Relaxed structures: CI3F3Si

In CI3F3Si, every Si atom was replaced by Ge, Sn or Pb. Each began in the structure of CI3F3Si, and the atoms and the lattice relaxed within its symmetry.

CI3F3Si (C2/m), relaxed in rVV10 (our DFT code):
{"group": "C2/m", "cell": {"a": 12.589, "b": 10.373, "c": 6.926, "beta": 100.3}, "sites": [["C", "4i", 0.1521, 0.5, 0.2162], ["F", "4i", 0.1334, 0.5, 0.014], ["F", "8j", 0.1007, 0.3937, 0.2726], ["I", "4i", 0.1831, 0, 0.3144], ["I", "8j", 0.1156, 0.1961, 0.7862], ["Si", "4i", 0.1931, 0, 0.6702]]}

CI3F3Si (C2/m), relaxed in r2SCAN+D3(BJ) (VASP):
{"group": "C2/m", "cell": {"a": 12.526, "b": 10.56, "c": 7.028, "beta": 100.8}, "sites": [["C", "4i", 0.1523, 0.5, 0.201], ["F", "4i", 0.1364, 0.5, 0.0033], ["F", "8j", 0.0995, 0.3965, 0.2522], ["I", "4i", 0.1916, 0, 0.335], ["I", "8j", 0.116, 0.1896, 0.787], ["Si", "4i", 0.1945, 0, 0.6788]]}

CI3F3Ge (C2/m), relaxed in r2SCAN+D3(BJ) (VASP):
{"group": "C2/m", "cell": {"a": 12.948, "b": 10.504, "c": 7.04, "beta": 101.33}, "sites": [["C", "4i", 0.1522, 0.5, 0.208], ["F", "4i", 0.1356, 0.5, 0.011], ["F", "8j", 0.1031, 0.396, 0.2614], ["Ge", "4i", 0.1921, 0, 0.6703], ["I", "4i", 0.1822, 0, 0.3138], ["I", "8j", 0.1146, 0.1966, 0.7838]]}

CI3F3Sn (C2/m), relaxed in r2SCAN+D3(BJ) (VASP):
{"group": "C2/m", "cell": {"a": 14.109, "b": 10.08, "c": 7.304, "beta": 106.26}, "sites": [["C", "4i", 0.1474, 0.5, 0.2254], ["F", "4i", 0.1234, 0.5, 0.0312], ["F", "8j", 0.1042, 0.3916, 0.2773], ["I", "4i", 0.1553, 0, 0.2663], ["I", "8j", 0.1181, 0.2175, 0.7654], ["Sn", "4i", 0.1893, 0, 0.6438]]}

CI3F3Ge (C2/m), held on the lattice of CI3F3Si, relaxed in rVV10 (our DFT code):
{"group": "C2/m", "cell": {"a": 12.591, "b": 10.371, "c": 6.925, "beta": 100.3}, "sites": [["C", "4i", 0.1445, 0.5, 0.2285], ["F", "4i", 0.1251, 0.5, 0.0272], ["F", "8j", 0.0952, 0.3938, 0.2879], ["Ge", "4i", 0.1927, 0, 0.6576], ["I", "4i", 0.175, 0, 0.2874], ["I", "8j", 0.1149, 0.2032, 0.7824]]}

CI3F3Ge (C2/m), held on the lattice of CI3F3Si, relaxed in r2SCAN+D3(BJ) (VASP):
{"group": "C2/m", "cell": {"a": 12.547, "b": 10.534, "c": 7.071, "beta": 101.09}, "sites": [["C", "4i", 0.146, 0.5, 0.2016], ["F", "4i", 0.1301, 0.5, 0.0057], ["F", "8j", 0.0949, 0.3963, 0.254], ["Ge", "4i", 0.1942, 0, 0.6751], ["I", "4i", 0.1877, 0, 0.3212], ["I", "8j", 0.1137, 0.1958, 0.7867]]}
